Relaxed structures: Ni2MnFe

Films of Ni2MnFe with (110) faces were cut to different thicknesses. Each has the bulk's composition, and bare surfaces. The in-plane lattice was held at the bulk's, and all atoms relaxed.

The (110) surface of Ni2MnFe (P4/mmm), 3.7 Å film, spin-polarized, relaxed in PBE (VASP):
8
Lattice="6.8672 0 0 0 3.7139 0 0 0 14.857" pbc="T T F"
Mn 0 1.857 6.375
Ni 1.715 0 6.624
Ni 5.152 0 6.624
Fe 3.434 1.857 6.551
Ni 1.715 1.857 8.233
Ni 5.152 1.857 8.233
Fe 3.434 0 8.306
Mn 0 0 8.482
